Relaxed structures: Bi3SbS2Te4

One point defect at a time was put into Bi3SbS2Te4: Te vacancy (next to 1 Bi and 2 Sb); Bi vacancy (next to 4 S and 2 Te); H interstitial. The perfect cell has 30 atoms. Its lattice was held, and the atoms relaxed.

Bi3SbS2Te4 (P1), relaxed in r2SCAN+D3(BJ):
30
Lattice="-7.2992 -4.2411 -0.0754 -2.3304 -4.2411 10.1701 -7.2992 8.4821 -0.0754" pbc="T T T"
S -7.365 -0.007 0.003
S -7.365 4.234 0.003
S -0.066 -0.007 0.078
Bi -8.485 -2.094 1.73
Bi -8.485 2.147 1.73
Bi -8.485 6.388 1.73
Bi -12.12 0 1.974
Bi -4.821 0 2.05
Bi -12.12 4.241 1.974
S -9.721 0.002 3.118
S -9.721 4.243 3.118
S -2.422 0.002 3.194
Te -13.413 2.119 3.698
Te -6.113 -2.122 3.774
Te -6.113 2.119 3.774
Te -10.726 -2.123 6.309
Te -10.726 2.118 6.309
Te -3.427 -2.123 6.384
Te -7.295 -4.247 6.635
Te -14.594 -0.006 6.559
Te -7.295 -0.006 6.635
Bi -11.933 -4.245 8.131
Bi -11.933 -0.004 8.131
Bi -4.634 -4.245 8.206
Sb -8.524 -6.365 8.271
Sb -8.524 -2.124 8.271
Sb -8.524 2.117 8.271
Te -13.31 -2.124 10.039
Te -6.011 -6.365 10.115
Te -6.011 -2.124 10.115

Bi3SbS2Te4 (P1), relaxed in rVV10:
30
Lattice="-7.4516 -4.3265 -0.0723 -2.3825 -4.3265 10.0907 -7.4516 8.6531 -0.0723" pbc="T T T"
S -7.509 -4.33 0.033
S -7.509 -0.003 0.033
S -7.509 4.323 0.033
Bi -8.669 -2.151 1.782
Bi -8.669 2.175 1.782
Bi -8.669 6.502 1.782
Bi -12.375 0.001 1.98
Bi -12.375 4.327 1.98
Bi -4.923 0.001 2.053
S -9.931 0.002 3.188
S -9.931 4.329 3.188
S -2.48 0.002 3.26
Te -13.69 2.163 3.744
Te -6.238 -2.163 3.816
Te -6.238 2.163 3.816
Te -10.94 -2.164 6.166
Te -3.488 -2.164 6.238
Te -10.94 2.162 6.166
Te -14.918 -0.004 6.435
Te -7.466 -4.33 6.508
Te -7.466 -0.004 6.508
Bi -12.187 -4.329 7.999
Bi -12.187 -0.002 7.999
Bi -4.736 -4.329 8.071
Sb -8.709 -6.493 8.193
Sb -8.709 -2.167 8.193
Sb -8.709 2.16 8.193
Te -6.129 -6.491 10.029
Te -13.581 -2.164 9.956
Te -6.129 -2.164 10.029

A neutral Te vacancy (next to 1 Bi and 2 Sb) in Bi3SbS2Te4 (P1), 30-atom cell, relaxed in r2SCAN+D3(BJ):
29
Lattice="-7.2992 -4.2411 -0.0754 -2.3304 -4.2411 10.1701 -7.2992 8.4821 -0.0754" pbc="T T T"
S -7.373 0.033 0.086
S -7.368 4.262 0.106
Bi -8.443 2.025 1.688
Bi -8.5 -2.06 1.847
Bi -8.528 6.156 1.791
Bi -12.129 4.3 1.913
Bi -12.146 0.032 1.992
Bi -4.764 0.011 2.087
S -9.734 0.016 3.174
S -2.407 0.032 3.227
S -9.746 4.292 3.162
Te -13.383 2.166 3.69
Te -6.121 -2.133 3.804
Te -6.107 2.128 3.774
Te -10.609 -2.148 6.279
Te -10.799 2.176 6.337
Te -3.458 -2.164 6.457
Te -14.6 -0.067 6.605
Te -7.232 0.007 6.638
Bi -5.279 -4.047 7.852
Bi -11.824 -4.178 8.143
Sb -8.213 -2.279 8.069
Bi -11.877 -0.023 8.098
Sb -8.569 2.055 8.249
Sb -8.62 -6.648 8.491
Te -13.316 -2.118 10.048
S -9.557 -8.242 10.084
Te -5.943 -6.306 10.067
Te -5.966 -2.123 10.094

A neutral Te vacancy (next to 1 Bi and 2 Sb) in Bi3SbS2Te4 (P1), 30-atom cell, relaxed in rVV10:
29
Lattice="-7.4516 -4.3265 -0.0723 -2.3825 -4.3265 10.0907 -7.4516 8.6531 -0.0723" pbc="T T T"
S -7.375 -4.1 -0.025
S -7.504 0.034 0.079
S -7.494 4.368 0.117
Bi -8.629 2.071 1.736
Bi -8.704 6.291 1.826
Bi -8.68 -2.115 1.891
Bi -12.387 4.38 1.919
Bi -12.404 0.041 1.999
Bi -4.87 0.015 2.088
S -9.94 0.036 3.232
S -9.941 4.359 3.208
S -2.456 0.034 3.281
Te -13.687 2.236 3.735
Te -6.238 -2.178 3.844
Te -6.231 2.178 3.818
Te -10.829 -2.188 6.146
Te -11.026 2.233 6.194
Te -3.497 -2.199 6.311
Te -14.928 -0.047 6.483
Te -7.421 -0.023 6.514
Bi -5.355 -4.157 7.723
Bi -12.095 -4.278 8.002
Sb -8.415 -2.376 8.005
Bi -12.145 -0.021 7.963
Sb -8.753 2.083 8.171
Sb -8.81 -6.766 8.432
Te -6.064 -6.411 9.966
Te -13.588 -2.156 9.958
Te -6.091 -2.159 10.017

A neutral Bi vacancy (next to 4 S and 2 Te) in Bi3SbS2Te4 (P1), 30-atom cell, relaxed in r2SCAN+D3(BJ):
29
Lattice="-7.2992 -4.2411 -0.0754 -2.3304 -4.2411 10.1701 -7.2992 8.4821 -0.0754" pbc="T T T"
Te -3.599 -2.064 0.027
Te -3.713 2.246 0.06
Bi -8.509 -2.172 1.853
Bi -8.607 2.155 1.865
Bi -12.081 -0.015 2.093
Bi -4.69 0.055 2.126
Bi -12.056 4.251 2.053
S -9.774 0.036 3.249
S -9.726 4.092 3.165
S -2.407 0.203 3.287
Te -5.986 -2.063 3.841
Te -6.15 2.171 3.824
Te -13.741 2.344 3.79
Te -7.084 -4.58 6.132
Te -10.743 2.079 6.243
Te -10.746 -2.099 6.332
Te -3.351 -2.09 6.4
Te -14.654 -0.031 6.6
Te -7.337 0.01 6.616
Bi -4.675 -4.285 7.959
Bi -11.938 -4.246 8.105
Bi -12.011 -0.036 8.133
Sb -8.528 2.078 8.17
Sb -8.606 -2.169 8.345
Sb -8.494 -6.379 8.535
S -9.652 -4.259 9.929
S -9.574 -0.5 9.855
S -9.642 -8.05 10.009
Te -13.344 -2.126 10.041

A neutral Bi vacancy (next to 4 S and 2 Te) in Bi3SbS2Te4 (P1), 30-atom cell, relaxed in rVV10:
29
Lattice="-7.4516 -4.3265 -0.0723 -2.3825 -4.3265 10.0907 -7.4516 8.6531 -0.0723" pbc="T T T"
Te -3.779 2.241 0.019
Te -11.026 6.536 -0.007
Bi -8.664 -2.204 1.894
Bi -8.774 2.185 1.886
Bi -12.34 -0.017 2.06
Bi -4.751 0.045 2.146
Bi -12.275 4.346 2.053
S -9.995 0.04 3.286
S -9.94 4.14 3.272
S -2.457 0.228 3.383
Te -14.118 2.357 3.666
Te -6.294 2.204 3.839
Te -6.156 -2.106 3.892
Te -7.257 -4.662 6.041
Te -10.991 2.108 6.08
Te -10.972 -2.142 6.182
Te -3.384 -2.134 6.286
Te -14.989 -0.005 6.47
Te -7.489 0.014 6.502
Bi -4.751 -4.377 7.868
Bi -12.138 -4.335 8.011
Bi -12.268 -0.023 7.979
Sb -8.726 2.131 8.081
Sb -8.793 -2.151 8.275
Sb -8.647 -6.531 8.519
S -9.797 -0.45 9.814
S -9.83 -8.266 9.993
S -9.906 -4.326 9.951
Te -13.667 -2.153 9.962

A neutral H interstitial in Bi3SbS2Te4 (P1), 30-atom cell, relaxed in r2SCAN+D3(BJ):
31
Lattice="-7.2992 -4.2411 -0.0754 -2.3304 -4.2411 10.1701 -7.2992 8.4821 -0.0754" pbc="T T T"
Te -10.946 2.096 -0.064
Te -3.676 -2.095 -0.029
Te -3.642 2.106 -0.012
S -7.308 4.127 -0.045
S -7.281 -4.196 0.216
S -7.263 0.002 0.233
Bi -8.5 -2.082 1.846
Bi -8.416 1.785 1.85
H -9.525 4.214 1.781
Bi -8.453 6.692 1.808
Bi -12.321 4.272 1.944
Bi -4.937 4.22 2.027
Bi -4.848 0.001 2.063
S -9.76 4.287 3.109
S -9.798 -0.06 3.215
S -2.397 0.049 3.309
Te -13.42 2.12 3.734
Te -6.133 -2.108 3.843
Te -6.074 2.093 3.86
Te -3.446 -2.108 6.321
Te -10.717 2.075 6.332
Te -10.696 -2.092 6.381
Te -7.327 -4.226 6.641
Te -14.598 -0.037 6.602
Te -7.335 -0.012 6.716
Bi -11.962 -4.235 8.074
Bi -4.706 -4.239 8.082
Sb -8.503 -6.354 8.18
Bi -11.941 -0.003 8.181
Sb -8.522 2.095 8.346
Sb -8.571 -2.028 8.471

A neutral H interstitial in Bi3SbS2Te4 (P1), 30-atom cell, relaxed in rVV10:
31
Lattice="-7.4516 -4.3265 -0.0723 -2.3825 -4.3265 10.0907 -7.4516 8.6531 -0.0723" pbc="T T T"
Te -11.159 2.159 -0.067
Te -3.736 -2.147 -0.026
Te -3.72 2.156 -0.019
S -7.435 4.314 0.068
S -7.451 -4.306 0.189
S -7.421 -0.015 0.222
H -9.739 4.26 1.81
Bi -8.629 6.765 1.834
Bi -8.702 -2.13 1.91
Bi -8.574 1.838 1.858
Bi -12.602 4.361 1.932
Bi -5.05 4.324 2.011
Bi -4.929 -0.002 2.076
S -9.979 4.374 3.148
S -9.969 -0.044 3.27
S -2.454 0.042 3.371
Te -13.698 2.171 3.782
Te -6.256 -2.145 3.879
Te -6.207 2.145 3.885
Te -10.924 -2.151 6.224
Te -3.497 -2.158 6.226
Te -10.918 2.142 6.212
Te -7.502 -4.287 6.529
Te -14.925 -0.039 6.478
Te -7.497 -0.01 6.578
Bi -12.223 -4.32 7.984
Bi -4.798 -4.322 8.008
Bi -12.215 -0.002 8.021
Sb -8.688 -6.488 8.12
Sb -8.737 -2.108 8.32
Sb -8.717 2.112 8.299
